Relaxed structures: SrPd2As2

In SrPd2As2, one As atom in 10 was replaced by Ge or Sn. All runs used one cell of 25 atoms, in which the atoms and the lattice relaxed.

Ge substituting for As in SrPd2As2 (I4/mmm), 1 in 10, relaxed in r2SCAN (VASP):
{"group": "I4", "cell": {"a": 9.846, "c": 10.282}, "sites": [["As", "2a", 0, 0, 0.1833], ["As", "8c", 0.1013, 0.3001, 0.6742], ["As", "8c", 0.1018, 0.2994, 0.9244], ["Ge", "2a", 0, 0, 0.4289], ["Pd", "4b", 0, 0.5, 0.0478], ["Pd", "8c", 0.0968, 0.8022, 0.0514], ["Pd", "8c", 0.0978, 0.8019, 0.5485], ["Sr", "2a", 0, 0, 0.8002], ["Sr", "8c", 0.1009, 0.3028, 0.2995]]}

Ge substituting for As in SrPd2As2 (I4/mmm), 1 in 10, relaxed in PBEsol (VASP):
{"group": "I4", "cell": {"a": 9.769, "c": 10.19}, "sites": [["As", "2a", 0, 0, 0.1823], ["As", "8c", 0.1012, 0.2994, 0.9249], ["As", "8c", 0.1015, 0.3001, 0.6733], ["Ge", "2a", 0, 0, 0.4296], ["Pd", "4b", 0, 0.5, 0.0484], ["Pd", "8c", 0.0973, 0.8027, 0.0511], ["Pd", "8c", 0.0983, 0.8004, 0.549], ["Sr", "2a", 0, 0, 0.7996], ["Sr", "8c", 0.1007, 0.3024, 0.2997]]}

Sn substituting for As in SrPd2As2 (I4/mmm), 1 in 10, relaxed in r2SCAN (VASP):
{"group": "I4", "cell": {"a": 9.915, "c": 10.341}, "sites": [["As", "2a", 0, 0, 0.1801], ["As", "8c", 0.093, 0.2976, 0.9204], ["As", "8c", 0.1019, 0.2994, 0.6716], ["Pd", "4b", 0, 0.5, 0.0477], ["Pd", "8c", 0.1025, 0.8061, 0.048], ["Pd", "8c", 0.1082, 0.7801, 0.5555], ["Sn", "2a", 0, 0, 0.4435], ["Sr", "2a", 0, 0, 0.7953], ["Sr", "8c", 0.0989, 0.3021, 0.3009]]}

Sn substituting for As in SrPd2As2 (I4/mmm), 1 in 10, relaxed in PBEsol (VASP):
{"group": "I4", "cell": {"a": 9.842, "c": 10.233}, "sites": [["As", "2a", 0, 0, 0.1807], ["As", "8c", 0.0907, 0.2974, 0.9202], ["As", "8c", 0.1027, 0.2993, 0.6699], ["Pd", "4b", 0, 0.5, 0.0484], ["Pd", "8c", 0.1032, 0.8076, 0.0479], ["Pd", "8c", 0.1089, 0.7774, 0.5558], ["Sn", "2a", 0, 0, 0.4466], ["Sr", "2a", 0, 0, 0.7943], ["Sr", "8c", 0.0983, 0.3011, 0.3016]]}
